Magnetic moments of GdNi3In6 (Pmmn)

The starting structure is that of CeNi3In6 (Pmmn), with Ce replaced by Gd.

VASP relaxed the atoms and the lattice in PBE+U, with PBE PAW potentials (Ni_pv, In_d, Gd), a 520 eV cutoff, Gaussian smearing of 0.1 eV, U = 6 eV on Gd f and 6×4×2 k-points along the computed cell's own vectors. The spins are collinear and spin–orbit coupling is left out, so no moment has an orbital part. An atom's moment is the part within a sphere round it, so the atoms' moments needn't add up to the cell's. In a test, a search of spin orders like the one below ended with antiparallel spins for three in four known antiferromagnets, and with parallel ones for seven in eight ferromagnets.

Computing times, on virtual CPUs of a shared Intel Xeon server
Method | k-points | Work | Runs | Total CPU time
PBE+U (VASP) | 6×4×2 | 1 cell of 20 atoms, relaxed | 5 | 37 h
A total includes any relaxation, mostly from another method's geometry, and further runs for band edges, spin states, other properties or references, whose cells and meshes can differ.

The PBE+U formation energy is against the pure elements, each relaxed by the same method, and has no fitted corrections. In a test on known compounds, such values lay typically 0.05 eV per atom from measured enthalpies, and over 0.18 in one case of ten. It doesn't show whether the crystal is stable against other compounds.

Property | Method and value
Net spin moment of the 20-atom cell | PBE+U gives 14.42 μB
Formation energy | PBE+U gives −0.263 eV/atom
Volume | PBE+U gives 20.05 Å³ per atom

In PBE+U the state given has parallel spins, and no gap or one of under 0.1 eV. Its spins started with sizes of 1.5 μB on Ni and 7 μB on Gd. The crystal was first relaxed from a start with the spin of Gd opposed to those of the 3d metals, and two other patterns of signs were then tried at that geometry. The first state is the one given. The nearest other had antiparallel spins that cancel, and lay 1 meV per atom of Gd above it. So small a difference leaves the true order open. The relaxation kept the symmetry of the atoms and their starting spins. Any distortions of under 0.02 Å were then averaged out.

The crystal is orthorhombic (Pmmn). Its 20-atom cell in extended XYZ format, in Å:
20
Lattice="4.3172 0 0 0 7.689 0 0 0 12.0804" pbc="T T T"
Ni 2.159 0 6.411
Ni 0 3.845 5.67
Ni 2.159 6.334 11.304
Ni 2.159 1.355 11.304
Ni 0 5.199 0.777
Ni 0 2.49 0.777
In 0 3.845 3.027
In 2.159 0 9.054
In 2.159 3.845 11.987
In 0 0 0.093
In 2.159 5.38 5.022
In 2.159 2.309 5.022
In 0 6.153 7.058
In 0 1.536 7.058
In 2.159 6.151 1.992
In 2.159 1.538 1.992
In 0 5.383 10.088
In 0 2.306 10.088
Gd 2.159 3.845 8.122
Gd 0 0 3.959

Spin moments in μB, in the same order of atoms:
PBE+U: −0.01 −0.01 0.00 0.00 0.00 0.00 0.00 0.00 0.00 0.00 −0.01 −0.01 −0.01 −0.01 −0.01 −0.01 −0.01 −0.01 6.94 6.94